Relaxed structures: Sc6NiTe2

A uniaxial stress strained Sc6NiTe2 along [11-20]. Positive strain is tensile. Indices refer to the conventional cell of the ordered crystal (P-62m). The atoms and the rest of the lattice relaxed, so that the only stress is the imposed one.

Sc6NiTe2 (P-62m), relaxed in LDA (CP2K):
{"group": "P-62m", "cell": {"a": 7.592, "c": 3.642}, "sites": [["Ni", "1a", 0, 0, 0], ["Sc", "3f", 0, 0.6059, 0], ["Sc", "3g", 0, 0.2371, 0.5], ["Te", "2d", "1/3", "2/3", 0.5]]}

Sc6NiTe2 (P-62m), -0.8% uniaxial strain along [11-20], relaxed in PBEsol (VASP):
{"group": "Amm2", "cell": {"a": 3.689, "b": 13.377, "c": 7.624}, "sites": [["Ni", "2b", 0.5, 0, 0.9925], ["Sc", "2a", 0, 0, 0.2384], ["Sc", "2b", 0.5, 0, 0.6085], ["Sc", "4d", 0, 0.1199, 0.8825], ["Sc", "4e", 0.5, 0.197, 0.1975], ["Te", "4d", 0, 0.1667, 0.5003]]}

Sc6NiTe2 (P-62m), -0.8% uniaxial strain along [11-20], relaxed in LDA (CP2K):
{"group": "Amm2", "cell": {"a": 3.648, "b": 13.231, "c": 7.531}, "sites": [["Ni", "2a", 0, 0, 0.9853], ["Sc", "2a", 0, 0, 0.6099], ["Sc", "2b", 0.5, 0, 0.2366], ["Sc", "4d", 0, 0.1977, 0.1985], ["Sc", "4e", 0.5, 0.1197, 0.8849], ["Te", "4e", 0.5, 0.1662, 0.5007]]}

Sc6NiTe2 (P-62m), -1.6% uniaxial strain along [11-20], relaxed in PBEsol (VASP):
{"group": "Amm2", "cell": {"a": 3.697, "b": 13.428, "c": 7.562}, "sites": [["Ni", "2a", 0, 0, 0.9871], ["Sc", "2a", 0, 0, 0.6097], ["Sc", "2b", 0.5, 0, 0.2386], ["Sc", "4d", 0, 0.1972, 0.1979], ["Sc", "4e", 0.5, 0.1203, 0.884], ["Te", "4e", 0.5, 0.1668, 0.5004]]}

Sc6NiTe2 (P-62m), -1.6% uniaxial strain along [11-20], relaxed in LDA (CP2K):
{"group": "Amm2", "cell": {"a": 3.656, "b": 13.277, "c": 7.471}, "sites": [["Ni", "2a", 0, 0, 0.9818], ["Sc", "2a", 0, 0, 0.6104], ["Sc", "2b", 0.5, 0, 0.2372], ["Sc", "4d", 0, 0.1977, 0.1985], ["Sc", "4e", 0.5, 0.1198, 0.886], ["Te", "4e", 0.5, 0.1664, 0.5008]]}

Sc6NiTe2 (P-62m), -2.4% uniaxial strain along [11-20], relaxed in PBEsol (VASP):
{"group": "Amm2", "cell": {"a": 3.706, "b": 13.471, "c": 7.501}, "sites": [["Ni", "2a", 0, 0, 0.9844], ["Sc", "2a", 0, 0, 0.61], ["Sc", "2b", 0.5, 0, 0.2392], ["Sc", "4d", 0, 0.1972, 0.198], ["Sc", "4e", 0.5, 0.1203, 0.8849], ["Te", "4e", 0.5, 0.1671, 0.5004]]}

Sc6NiTe2 (P-62m), -2.4% uniaxial strain along [11-20], relaxed in LDA (CP2K):
{"group": "Amm2", "cell": {"a": 3.664, "b": 13.317, "c": 7.41}, "sites": [["Ni", "2a", 0, 0, 0.9802], ["Sc", "2a", 0, 0, 0.6103], ["Sc", "2b", 0.5, 0, 0.238], ["Sc", "4d", 0, 0.1977, 0.1984], ["Sc", "4e", 0.5, 0.1197, 0.8867], ["Te", "4e", 0.5, 0.1668, 0.5007]]}

Sc6NiTe2 (P-62m), -2.4% uniaxial strain along [11-20], other dimensions held, relaxed in PBEsol (VASP):
{"group": "Amm2", "cell": {"a": 3.683, "b": 13.311, "c": 7.501}, "sites": [["Ni", "2a", 0, 0, 0.9883], ["Sc", "2a", 0, 0, 0.6091], ["Sc", "2b", 0.5, 0, 0.2394], ["Sc", "4d", 0, 0.1973, 0.1978], ["Sc", "4e", 0.5, 0.1205, 0.8836], ["Te", "4e", 0.5, 0.1668, 0.5003]]}

Sc6NiTe2 (P-62m), -2.4% uniaxial strain along [11-20], other dimensions held, relaxed in LDA (CP2K):
{"group": "Amm2", "cell": {"a": 3.642, "b": 13.15, "c": 7.41}, "sites": [["Ni", "2a", 0, 0, 0.9839], ["Sc", "2a", 0, 0, 0.6096], ["Sc", "2b", 0.5, 0, 0.238], ["Sc", "4d", 0, 0.1978, 0.1983], ["Sc", "4e", 0.5, 0.1201, 0.8854], ["Te", "4e", 0.5, 0.1664, 0.5006]]}
